Relaxed structures from a DFT study of Ni on B's site in BN (P63/mmc)

They can include metastable forms and reference structures, such as a clean host or a free molecule. Learned potentials proposed many of the starting structures, and made any amorphous part.

A periodic cell (B47N48Ni, charge +1), relaxed in DD-RSH-CAM:
96
Lattice="3.7508 -6.4965 6.5286 -7.5016 0 6.5286 -5.001 -8.662 0" pbc="T T T"
Ni -4.999 -7.22 0.741
N -6.337 -7.99 1.524
N -3.664 -7.991 1.529
N -5.001 -5.675 1.522
B -3.742 -9.423 1.631
B -2.462 -7.206 1.631
N -2.49 -5.771 1.634
B -1.235 -5.051 1.65
B -3.721 -5.031 1.637
B 0.005 -2.901 1.65
N 0.001 -1.455 1.634
B -1.254 -0.758 1.636
N -3.749 -3.598 1.687
N -1.247 -3.611 1.66
B -2.495 -2.891 1.684
N -2.509 -1.45 1.687
B -3.756 -12.269 4.87
N -5 -11.55 4.885
N -2.501 -11.548 4.867
B -7.498 -10.108 4.896
B -5.001 -10.105 4.888
B -2.503 -10.098 4.876
N -8.75 -9.385 4.891
N -6.249 -9.384 4.889
N -3.751 -9.382 4.881
N -1.251 -9.383 4.885
B -8.743 -7.944 4.879
B -6.248 -7.941 4.891
B -3.753 -7.938 4.892
B -1.253 -7.939 4.89
N -7.5 -7.219 4.882
N -5.001 -7.218 4.896
N -2.501 -7.218 4.891
N -0.001 -7.218 4.889
B -7.499 -5.775 4.885
B -5.001 -5.777 4.895
B -2.503 -5.775 4.897
B -0.008 -5.777 4.882
N -6.251 -5.053 4.888
N -3.751 -5.053 4.896
N -1.251 -5.054 4.894
N 1.249 -5.053 4.871
B -6.25 -3.611 4.89
B -3.749 -3.611 4.899
B -1.251 -3.611 4.895
N -5 -2.888 4.895
N -2.499 -2.888 4.901
B -4.994 -1.45 4.885
B -3.787 -13.7 8.154
N -6.256 -12.272 8.176
N -3.763 -12.264 8.152
B -7.502 -11.549 8.178
B -5.017 -11.54 8.168
B -2.532 -11.525 8.155
N -9.991 -10.117 8.2
N -7.499 -10.107 8.181
N -5.003 -10.102 8.174
N -2.507 -10.093 8.201
B -8.743 -9.389 8.191
B -6.252 -9.382 8.176
B -3.759 -9.372 8.187
B -1.254 -9.377 8.207
N -8.736 -7.944 8.197
N -6.248 -7.941 8.179
N -3.752 -7.934 8.184
N -1.252 -7.94 8.203
B -7.489 -7.217 8.185
B -5.001 -7.217 8.176
B -2.502 -7.218 8.19
B -0.008 -7.219 8.206
N -7.496 -5.776 8.177
N -4.999 -5.776 8.179
N -2.507 -5.776 8.19
N -0.015 -5.775 8.2
B -6.246 -5.056 8.175
B -3.753 -5.054 8.175
B -1.264 -5.051 8.188
N -6.248 -3.614 8.178
N -3.749 -3.612 8.187
B -4.997 -2.899 8.187
B -7.48 -14.45 11.4
N -6.249 -13.716 11.399
B -6.247 -12.269 11.397
B -8.752 -12.247 11.397
N -7.501 -11.548 11.396
N -5.001 -11.55 11.409
B -7.502 -10.099 11.405
B -5.001 -10.106 11.411
N -6.252 -9.384 11.413
N -3.751 -9.383 11.413
B -6.258 -7.943 11.407
B -3.751 -7.946 11.401
N -5.002 -7.22 11.4
N -2.499 -7.22 11.403
B -5.023 -5.787 11.399
N -8.752 -13.715 11.508

A periodic cell (B47N48Ni, charge -2, net moment 1 μB), relaxed in DD-RSH-CAM:
96
Lattice="3.7508 -6.4965 6.5286 -7.5016 0 6.5286 -5.001 -8.662 0" pbc="T T T"
B -1.278 -0.708 1.443
N -2.522 -1.456 1.53
N -3.743 -3.578 1.604
N -1.252 -3.611 1.615
B -2.504 -2.879 1.589
B -0.006 -2.87 1.603
N 0.006 -1.442 1.577
B -3.708 -9.386 1.695
B -1.266 -5.06 1.666
B -3.775 -5.028 1.733
B -2.488 -7.254 1.781
N -2.501 -5.776 1.755
N -5.015 -5.627 1.828
N -3.619 -8.032 1.968
Ni -5.266 -7.325 2.654
B -6.249 -7.953 4.602
B -3.749 -12.273 4.911
N -4.997 -11.555 4.918
N -2.5 -11.548 4.907
B -7.49 -10.106 4.901
B -5.011 -10.108 4.913
B -2.504 -10.104 4.913
N -8.749 -9.381 4.879
N -6.252 -9.407 4.895
N -3.751 -9.383 4.921
N -1.249 -9.381 4.905
B -8.749 -7.929 4.89
B -3.734 -7.936 4.913
B -1.243 -7.938 4.915
N -7.517 -7.209 4.858
N -4.972 -7.198 4.866
N 0.007 -7.217 4.894
B -7.508 -5.784 4.906
B -4.99 -5.765 4.919
B -2.493 -5.772 4.937
B 0.006 -5.772 4.9
N -6.25 -5.052 4.922
N -1.244 -5.053 4.915
N 1.253 -5.052 4.889
B -6.248 -3.612 4.909
B -3.746 -3.606 4.93
B -1.246 -3.609 4.916
N -4.999 -2.885 4.911
N -2.498 -2.893 4.924
B -4.994 -1.437 4.897
N -2.485 -7.214 4.953
N -3.74 -5.046 4.962
N -2.608 -14.493 7.754
B -3.767 -13.742 7.935
N -0.044 -5.776 8.037
N -6.251 -12.273 8.114
N -3.753 -12.266 8.065
B -7.491 -11.553 8.127
B -4.986 -11.556 8.103
N -9.967 -10.143 8.108
N -7.484 -10.113 8.132
N -4.997 -10.103 8.126
N -2.52 -10.055 8.085
B -8.735 -9.392 8.131
B -6.24 -9.386 8.127
B -3.757 -9.361 8.106
B -1.251 -9.373 8.115
N -8.711 -7.951 8.148
N -6.239 -7.941 8.14
N -3.759 -7.92 8.131
N -1.263 -7.93 8.112
B -7.488 -7.221 8.14
B -5.005 -7.209 8.138
B -2.504 -7.212 8.127
B -0.01 -7.216 8.067
N -5.008 -5.769 8.146
N -2.516 -5.773 8.14
B -3.757 -5.055 8.143
B -1.265 -5.055 8.104
N -6.25 -3.608 8.147
N -3.739 -3.62 8.134
B -4.988 -2.901 8.121
B -2.485 -11.508 8.15
N -7.498 -5.774 8.167
B -6.26 -5.045 8.154
B -7.504 -14.433 11.442
N -8.75 -13.713 11.42
N -6.257 -13.709 11.442
B -8.754 -12.273 11.446
B -6.255 -12.269 11.445
N -7.505 -11.546 11.435
N -5.005 -11.544 11.446
B -7.503 -10.105 11.433
B -5.001 -10.105 11.432
N -6.251 -9.381 11.418
N -3.749 -9.385 11.424
B -6.244 -7.937 11.418
B -3.747 -7.939 11.426
N -4.996 -7.22 11.41
N -2.498 -7.217 11.424
B -4.996 -5.773 11.459
